Relaxed structures: CrVSe2Te2

Biaxial strain was applied to CrVSe2Te2 in the (0001) plane. Positive strain is tensile. Indices refer to the conventional cell of the ordered crystal (P-6m2). The atoms and the rest of the lattice relaxed, so that the only stress is the imposed one.

CrVSe2Te2 (P-6m2), -3% biaxial strain in the (0001) plane, spin-polarized, relaxed in rev-vdW-DF2 (VASP):
{"group": "P-6m2", "cell": {"a": 3.261, "c": 13.632}, "sites": [["Cr", "1c", "1/3", "2/3", 0], ["Se", "2i", "2/3", "1/3", 0.114], ["Te", "2h", "1/3", "2/3", 0.3612], ["V", "1f", "2/3", "1/3", 0.5]]}

CrVSe2Te2 (P-6m2), -1.5% biaxial strain in the (0001) plane, spin-polarized, relaxed in rev-vdW-DF2 (VASP):
{"group": "P-6m2", "cell": {"a": 3.311, "c": 13.446}, "sites": [["Cr", "1c", "1/3", "2/3", 0], ["Se", "2i", "2/3", "1/3", 0.1145], ["Te", "2h", "1/3", "2/3", 0.3614], ["V", "1f", "2/3", "1/3", 0.5]]}

CrVSe2Te2 (P-6m2), +1.5% biaxial strain in the (0001) plane, spin-polarized, relaxed in rev-vdW-DF2 (VASP):
{"group": "P-6m2", "cell": {"a": 3.412, "c": 13.127}, "sites": [["Cr", "1c", "1/3", "2/3", 0], ["Se", "2i", "2/3", "1/3", 0.1167], ["Te", "2h", "1/3", "2/3", 0.3624], ["V", "1f", "2/3", "1/3", 0.5]]}

CrVSe2Te2 (P-6m2), +3% biaxial strain in the (0001) plane, spin-polarized, relaxed in rev-vdW-DF2 (VASP):
{"group": "P-6m2", "cell": {"a": 3.462, "c": 12.916}, "sites": [["Cr", "1c", "1/3", "2/3", 0], ["Se", "2i", "2/3", "1/3", 0.1173], ["Te", "2h", "1/3", "2/3", 0.362], ["V", "1f", "2/3", "1/3", 0.5]]}

CrVSe2Te2 (P-6m2), +3% biaxial strain in the (0001) plane, other dimensions held, spin-polarized, relaxed in rev-vdW-DF2 (VASP):
{"group": "P-6m2", "cell": {"a": 3.462, "c": 13.303}, "sites": [["Cr", "1c", "1/3", "2/3", 0], ["Se", "2i", "2/3", "1/3", 0.113], ["Te", "2h", "1/3", "2/3", 0.3653], ["V", "1f", "2/3", "1/3", 0.5]]}
